Orthorhombic LaVB2 from first principles

The starting structure is that of HoWC2 (Pnma), with W replaced by V, C replaced by B, and Ho replaced by La.

Method
VASP relaxed the atoms and the lattice in PBE, with PBE PAW potentials (B, V_pv, La), a 520 eV cutoff, Gaussian smearing of 0.1 eV and 5×6×3 k-points along the computed cell's own vectors. The spins are collinear and spin–orbit coupling is left out, so no moment has an orbital part. An atom's moment is the part within a sphere round it, so the atoms' moments needn't add up to the cell's.

Computing times, on virtual CPUs of a shared server
Method | k-points | Work | Runs | Total CPU time
PBE (VASP) | 5×6×3 | 1 cell of 16 atoms, relaxed | 4 | 91 min
A total includes any relaxation, mostly from another method's geometry, and further runs for band edges, spin states, other properties or references, whose cells and meshes can differ.

The atoms moved far, or the cell changed much in shape, as it relaxed. So its bonds may not be those of the starting structure. The PBE formation energy is against the pure elements, each relaxed by the same method, and has no fitted corrections. In a test on known compounds, such values lay typically 0.05 eV per atom from measured enthalpies, and over 0.18 in one case of ten. It doesn't show whether the crystal is stable against other compounds.

Structure
The crystal is orthorhombic (Pnma). Its 16-atom cell in fractional coordinates:
a, b, c = 5.689, 4.214, 10.468 Å; α, β, γ = 90°, 90°, 90°
B 0.2174 0.25 0.2438
B 0.7174 0.25 0.2562
B 0.7826 0.75 0.7562
B 0.2826 0.75 0.7438
B 0.5394 0.25 0.9021
B 0.0394 0.25 0.5979
B 0.4606 0.75 0.0979
B 0.9606 0.75 0.4021
V 0.477 0.25 0.1022
V 0.977 0.25 0.3978
V 0.523 0.75 0.8978
V 0.023 0.75 0.6022
La 0.0359 0.25 0.8644
La 0.5359 0.25 0.6356
La 0.9641 0.75 0.1356
La 0.4641 0.75 0.3644

Spin moments in μB, in the same order of atoms:
PBE: 0.00 0.00 0.00 0.00 0.00 0.00 0.00 0.00 0.00 0.00 0.00 0.00 0.00 0.00 0.00 0.00

Results
Property | Method and value
Net spin moment of the 16-atom cell | PBE gives 0.00 μB
Formation energy | PBE gives −0.054 eV/atom
Volume | PBE gives 15.68 Å³ per atom

In PBE the state given has no atom with a moment of 0.1 μB or more, and no gap or one of under 0.1 eV. Its spins started with sizes of 2.5 μB on V. The crystal was first relaxed from a start with parallel spins, and two other patterns of signs were then tried at that geometry. Both ended with much the same moments as the first. An order that wasn't tried may lie lower. The relaxation kept the symmetry of the atoms and their starting spins. Any distortions of under 0.02 Å were then averaged out.